Relaxed structures: NaLi2AcSb2

In NaLi2AcSb2, every Sb atom was replaced by P or Bi. Each began in the structure of NaLi2AcSb2, and the atoms and the lattice relaxed within its symmetry.

NaLi2AcSb2 (P-3m1), relaxed in r2SCAN (VASP):
{"group": "P-3m1", "cell": {"a": 4.798, "c": 7.821}, "sites": [["Ac", "1b", 0, 0, 0.5], ["Li", "2d", "1/3", "2/3", 0.148], ["Na", "1a", 0, 0, 0], ["Sb", "2d", "1/3", "2/3", 0.759]]}

NaLi2AcSb2 (P-3m1), relaxed in mBEEF (VASP):
{"group": "P-3m1", "cell": {"a": 4.756, "c": 7.742}, "sites": [["Ac", "1b", 0, 0, 0.5], ["Li", "2d", "1/3", "2/3", 0.1363], ["Na", "1a", 0, 0, 0], ["Sb", "2d", "1/3", "2/3", 0.7589]]}

NaLi2AcSb2 (P-3m1), relaxed in B1WC (VASP):
{"group": "P-3m1", "cell": {"a": 4.754, "c": 7.73}, "sites": [["Ac", "1b", 0, 0, 0.5], ["Li", "2d", "1/3", "2/3", 0.1505], ["Na", "1a", 0, 0, 0], ["Sb", "2d", "1/3", "2/3", 0.7569]]}

NaLi2AcSb2 (P-3m1), relaxed in HSE06 (VASP):
{"group": "P-3m1", "cell": {"a": 4.779, "c": 7.808}, "sites": [["Ac", "1b", 0, 0, 0.5], ["Li", "2d", "1/3", "2/3", 0.1497], ["Na", "1a", 0, 0, 0], ["Sb", "2d", "1/3", "2/3", 0.7582]]}

NaLi2AcP2 (P-3m1), relaxed in mBEEF (VASP):
{"group": "P-3m1", "cell": {"a": 4.372, "c": 7.176}, "sites": [["Ac", "1b", 0, 0, 0.5], ["Li", "2d", "1/3", "2/3", 0.1414], ["Na", "1a", 0, 0, 0], ["P", "2d", "1/3", "2/3", 0.7615]]}

NaLi2AcP2 (P-3m1), relaxed in B1WC (VASP):
{"group": "P-3m1", "cell": {"a": 4.37, "c": 7.18}, "sites": [["Ac", "1b", 0, 0, 0.5], ["Li", "2d", "1/3", "2/3", 0.146], ["Na", "1a", 0, 0, 0], ["P", "2d", "1/3", "2/3", 0.7585]]}

NaLi2AcBi2 (P-3m1), relaxed in r2SCAN (VASP):
{"group": "P-3m1", "cell": {"a": 4.88, "c": 7.938}, "sites": [["Ac", "1b", 0, 0, 0.5], ["Bi", "2d", "1/3", "2/3", 0.7578], ["Li", "2d", "1/3", "2/3", 0.1453], ["Na", "1a", 0, 0, 0]]}

NaLi2AcBi2 (P-3m1), relaxed in mBEEF (VASP):
{"group": "P-3m1", "cell": {"a": 4.842, "c": 7.853}, "sites": [["Ac", "1b", 0, 0, 0.5], ["Bi", "2d", "1/3", "2/3", 0.7571], ["Li", "2d", "1/3", "2/3", 0.1459], ["Na", "1a", 0, 0, 0]]}

NaLi2AcBi2 (P-3m1), relaxed in B1WC (VASP):
{"group": "P-3m1", "cell": {"a": 4.841, "c": 7.843}, "sites": [["Ac", "1b", 0, 0, 0.5], ["Bi", "2d", "1/3", "2/3", 0.7555], ["Li", "2d", "1/3", "2/3", 0.1517], ["Na", "1a", 0, 0, 0]]}

NaLi2AcBi2 (P-3m1), relaxed in HSE06 (VASP):
{"group": "P-3m1", "cell": {"a": 4.869, "c": 7.934}, "sites": [["Ac", "1b", 0, 0, 0.5], ["Bi", "2d", "1/3", "2/3", 0.757], ["Li", "2d", "1/3", "2/3", 0.1514], ["Na", "1a", 0, 0, 0]]}

NaLi2AcBi2 (P-3m1), held on the lattice of NaLi2AcSb2, relaxed in PBEsol (VASP):
{"group": "P-3m1", "cell": {"a": 4.755, "c": 7.714}, "sites": [["Ac", "1b", 0, 0, 0.5], ["Bi", "2d", "1/3", "2/3", 0.7578], ["Li", "2d", "1/3", "2/3", 0.1501], ["Na", "1a", 0, 0, 0]]}

NaLi2AcBi2 (P-3m1), held on the lattice of NaLi2AcSb2, relaxed in r2SCAN (VASP):
{"group": "P-3m1", "cell": {"a": 4.797, "c": 7.817}, "sites": [["Ac", "1b", 0, 0, 0.5], ["Bi", "2d", "1/3", "2/3", 0.76], ["Li", "2d", "1/3", "2/3", 0.1474], ["Na", "1a", 0, 0, 0]]}

NaLi2AcBi2 (P-3m1), held on the lattice of NaLi2AcSb2, relaxed in mBEEF (VASP):
{"group": "P-3m1", "cell": {"a": 4.752, "c": 7.752}, "sites": [["Ac", "1b", 0, 0, 0.5], ["Bi", "2d", "1/3", "2/3", 0.7591], ["Li", "2d", "1/3", "2/3", 0.1555], ["Na", "1a", 0, 0, 0]]}

NaLi2AcBi2 (P-3m1), held on the lattice of NaLi2AcSb2, relaxed in B1WC (VASP):
{"group": "P-3m1", "cell": {"a": 4.753, "c": 7.735}, "sites": [["Ac", "1b", 0, 0, 0.5], ["Bi", "2d", "1/3", "2/3", 0.758], ["Li", "2d", "1/3", "2/3", 0.1498], ["Na", "1a", 0, 0, 0]]}

NaLi2AcBi2 (P-3m1), held on the lattice of NaLi2AcSb2, relaxed in HSE06 (VASP):
{"group": "P-3m1", "cell": {"a": 4.781, "c": 7.807}, "sites": [["Ac", "1b", 0, 0, 0.5], ["Bi", "2d", "1/3", "2/3", 0.7593], ["Li", "2d", "1/3", "2/3", 0.1494], ["Na", "1a", 0, 0, 0]]}
